Relaxed structures: W2SeTe3

One point defect at a time was put into W2SeTe3: Se vacancy; Se-on-Te antisite (site 2 of 3); Se-on-W antisite (site 3 of 3). The perfect cell has 48 atoms. Its lattice was held, and the atoms relaxed.

W2SeTe3 (P-6m2), relaxed in r2SCAN+rVV10:
{"group": "P-6m2", "cell": {"a": 3.474, "c": 27.937}, "sites": [["Se", "2h", "1/3", "2/3", 0.0576], ["Te", "2g", 0, 0, 0.1779], ["Te", "2g", 0, 0, 0.3086], ["Te", "2h", "1/3", "2/3", 0.4347], ["W", "1a", 0, 0, 0], ["W", "1b", 0, 0, 0.5], ["W", "2h", "1/3", "2/3", 0.2432]]}

W2SeTe3 (P-6m2), relaxed in rVV10:
{"group": "P-6m2", "cell": {"a": 3.531, "c": 28.016}, "sites": [["Se", "2h", "1/3", "2/3", 0.0584], ["Te", "2g", 0, 0, 0.1767], ["Te", "2g", 0, 0, 0.3093], ["Te", "2h", "1/3", "2/3", 0.4337], ["W", "1a", 0, 0, 0], ["W", "1b", 0, 0, 0.5], ["W", "2h", "1/3", "2/3", 0.243]]}

A neutral Se vacancy in W2SeTe3 (P-6m2), 48-atom cell, relaxed in r2SCAN+rVV10:
{"group": "P3m1", "cell": {"a": 6.947, "c": 27.937}, "sites": [["Se", "1a", 0, 0, 0.9437], ["Se", "3d", 0.0022, 0.5011, 0.0577], ["Se", "3d", 0.5028, 0.0056, 0.9431], ["Te", "1a", 0, 0, 0.4344], ["Te", "1a", 0, 0, 0.5652], ["Te", "1b", "1/3", "2/3", 0.1775], ["Te", "1b", "1/3", "2/3", 0.308], ["Te", "1b", "1/3", "2/3", 0.6916], ["Te", "1b", "1/3", "2/3", 0.8223], ["Te", "3d", 0, 0.5, 0.4345], ["Te", "3d", 0.3327, 0.1664, 0.1774], ["Te", "3d", 0.3332, 0.1666, 0.8223], ["Te", "3d", 0.3334, 0.1667, 0.6916], ["Te", "3d", 0.3335, 0.1668, 0.3081], ["Te", "3d", 0.5, 0, 0.5652], ["W", "1a", 0, 0, 0.2429], ["W", "1a", 0, 0, 0.7569], ["W", "1b", "1/3", "2/3", 0.0002], ["W", "1b", "1/3", "2/3", 0.4998], ["W", "3d", 0.3272, 0.1636, 0.0006], ["W", "3d", "1/3", "1/6", 0.4998], ["W", "3d", 0.5001, 0.0001, 0.7569], ["W", "3d", 0.5001, 0.0003, 0.2427]]}

A neutral Se vacancy in W2SeTe3 (P-6m2), 48-atom cell, relaxed in rVV10:
{"group": "P3m1", "cell": {"a": 7.063, "c": 28.016}, "sites": [["Se", "1a", 0, 0, 0.9426], ["Se", "3d", 0.002, 0.501, 0.0587], ["Se", "3d", 0.5028, 0.0056, 0.9425], ["Te", "1a", 0, 0, 0.4335], ["Te", "1a", 0, 0, 0.5661], ["Te", "1b", "1/3", "2/3", 0.1762], ["Te", "1b", "1/3", "2/3", 0.3085], ["Te", "1b", "1/3", "2/3", 0.691], ["Te", "1b", "1/3", "2/3", 0.8235], ["Te", "3d", 0, 0.5, 0.4335], ["Te", "3d", 0.3326, 0.1663, 0.176], ["Te", "3d", 0.3332, 0.1666, 0.8236], ["Te", "3d", 0.3334, 0.1667, 0.6909], ["Te", "3d", 0.3336, 0.1668, 0.3087], ["Te", "3d", 0.5, 0, 0.5661], ["W", "1a", 0, 0, 0.2425], ["W", "1a", 0, 0, 0.7572], ["W", "1b", "1/3", "2/3", 0.0004], ["W", "1b", "1/3", "2/3", 0.4998], ["W", "3d", 0.3256, 0.1628, 0.0008], ["W", "3d", 0.3333, 0.1667, 0.4998], ["W", "3d", 0.5001, 0.0002, 0.7573], ["W", "3d", 0.5002, 0.0005, 0.2423]]}

A neutral Se-on-Te antisite (site 2 of 3) in W2SeTe3 (P-6m2), 48-atom cell, relaxed in r2SCAN+rVV10:
{"group": "P3m1", "cell": {"a": 6.947, "c": 27.937}, "sites": [["Se", "1a", 0, 0, 0.058], ["Se", "1a", 0, 0, 0.9428], ["Se", "1b", "1/3", "2/3", 0.302], ["Se", "3d", 0, 0.5, 0.9428], ["Se", "3d", 0.5001, 0.0001, 0.058], ["Te", "1a", 0, 0, 0.4341], ["Te", "1a", 0, 0, 0.5646], ["Te", "1b", "1/3", "2/3", 0.1772], ["Te", "1b", "1/3", "2/3", 0.6912], ["Te", "1b", "1/3", "2/3", 0.8219], ["Te", "3d", 0.0008, 0.5004, 0.4339], ["Te", "3d", 0.3333, 0.1667, 0.6912], ["Te", "3d", 0.3333, 0.1667, 0.8219], ["Te", "3d", 0.3339, 0.167, 0.3095], ["Te", "3d", 0.3345, 0.1673, 0.1795], ["Te", "3d", 0.5001, 0.0002, 0.5647], ["W", "1a", 0, 0, 0.2444], ["W", "1a", 0, 0, 0.7566], ["W", "1b", "1/3", "2/3", 0.0004], ["W", "1b", "1/3", "2/3", 0.4995], ["W", "3d", 0.007, 0.5035, 0.2444], ["W", "3d", 0.3333, 0.1666, 0.0004], ["W", "3d", 0.3338, 0.1669, 0.4993], ["W", "3d", 0.5, 0, 0.7566]]}

A neutral Se-on-Te antisite (site 2 of 3) in W2SeTe3 (P-6m2), 48-atom cell, relaxed in rVV10:
{"group": "P3m1", "cell": {"a": 7.063, "c": 28.016}, "sites": [["Se", "1a", 0, 0, 0.3028], ["Se", "1c", "2/3", "1/3", 0.0589], ["Se", "1c", "2/3", "1/3", 0.942], ["Se", "3d", 0.1667, 0.3333, 0.942], ["Se", "3d", 0.1667, 0.3335, 0.0589], ["Te", "1a", 0, 0, 0.176], ["Te", "1a", 0, 0, 0.6905], ["Te", "1a", 0, 0, 0.8231], ["Te", "1c", "2/3", "1/3", 0.4332], ["Te", "1c", "2/3", "1/3", 0.5654], ["Te", "3d", 0, 0.5, 0.8231], ["Te", "3d", 0.0006, 0.5003, 0.3102], ["Te", "3d", 0.0012, 0.5006, 0.1784], ["Te", "3d", 0.1662, 0.3324, 0.4329], ["Te", "3d", 0.1668, 0.3336, 0.5656], ["Te", "3d", 0.5, 0, 0.6905], ["W", "1a", 0, 0, 0.0005], ["W", "1a", 0, 0, 0.4995], ["W", "1c", "2/3", "1/3", 0.2442], ["W", "1c", "2/3", "1/3", 0.7568], ["W", "3d", 0.0006, 0.5003, 0.4992], ["W", "3d", 0.163, 0.3261, 0.2442], ["W", "3d", 0.1667, 0.3333, 0.7568], ["W", "3d", 0.5, 0.0001, 0.0005]]}

A neutral Se-on-W antisite (site 3 of 3) in W2SeTe3 (P-6m2), 48-atom cell, relaxed in r2SCAN+rVV10:
48
Lattice="6.947 0 0 -3.4735 6.0163 0 0 0 27.9368" pbc="T T T"
Se 0 1.994 1.448
Se 3.474 1.973 1.425
Se -1.734 5.011 1.447
Se 1.734 5.011 1.447
Te 2.03 3.05 4.52
Te 4.917 3.05 4.52
Te 0 0.033 5.035
Te 0 5.987 5.218
W 3.474 2.361 6.786
Se 0 2.876 6.79
W -1.952 4.598 6.788
W 1.952 4.598 6.788
Te 0 5.987 8.357
Te 0 0.029 8.546
Te 2.03 3.044 9.055
Te 4.918 3.044 9.055
Te 0 1.996 12.308
Te 3.474 1.98 12.334
Te -1.735 5.015 12.302
Te 1.736 5.015 12.302
W -1.732 3.009 14.128
W 1.733 3.009 14.128
W 0 5.993 14.141
W 3.474 6.005 14.131
Te 0 1.999 15.948
Te 3.474 1.998 15.946
Te -1.741 5.004 15.959
Te 1.741 5.004 15.959
Te 1.737 3 19.317
Te 5.21 3 19.317
Te 0 6.009 19.317
Te 3.474 6.009 19.318
W 0 1.998 21.138
W 3.474 1.998 21.138
W -1.736 5.006 21.138
W 1.737 5.006 21.138
Te 1.737 3 22.958
Te 5.21 3 22.958
Te 0 6.008 22.958
Te 3.474 6.009 22.958
Se 0 1.997 26.173
Se 3.474 1.996 26.167
Se -1.742 4.999 26.166
Se 1.742 4.999 26.166
W 1.737 3 27.778
W 5.211 3 27.778
W 0 5.996 27.762
W 3.474 6.006 27.776

A neutral Se-on-W antisite (site 3 of 3) in W2SeTe3 (P-6m2), 48-atom cell, relaxed in rVV10:
48
Lattice="7.0627 0 0 -3.5313 6.1164 0 0 0 28.0161" pbc="T T T"
Se 0 2.021 1.486
Se 3.531 1.996 1.461
Se -1.761 5.091 1.484
Se 1.761 5.091 1.484
Te 2.041 3.115 4.502
Te 5.022 3.115 4.502
Te 0 0.053 5.001
Te 0 6.109 5.213
W 3.531 2.435 6.802
Se 0 2.946 6.805
W -1.99 4.699 6.804
W 1.991 4.699 6.804
Te 0 6.108 8.392
Te 0 0.047 8.61
Te 2.038 3.107 9.102
Te 5.025 3.107 9.102
Te 0 2.026 12.304
Te 3.531 2.007 12.334
Te -1.762 5.098 12.298
Te 1.763 5.098 12.298
W -1.761 3.059 14.154
W 1.761 3.059 14.154
W 0 6.087 14.171
W 3.531 6.101 14.159
Te 0 2.029 16.004
Te 3.531 2.029 16.001
Te -1.77 5.084 16.019
Te 1.771 5.084 16.019
Te 1.766 3.038 19.353
Te 5.297 3.038 19.353
Te 0 6.097 19.353
Te 3.531 6.098 19.354
W 0 2.02 21.204
W 3.531 2.019 21.204
W -1.765 5.077 21.204
W 1.766 5.077 21.204
Te 1.766 3.038 23.054
Te 5.297 3.038 23.054
Te 0 6.097 23.054
Te 3.531 6.097 23.054
Se 0 2.024 26.237
Se 3.531 2.024 26.23
Se -1.772 5.076 26.228
Se 1.772 5.076 26.228
W 0 6.09 27.849
W 1.766 3.045 27.869
W 5.297 3.045 27.869
W 3.531 6.1 27.866
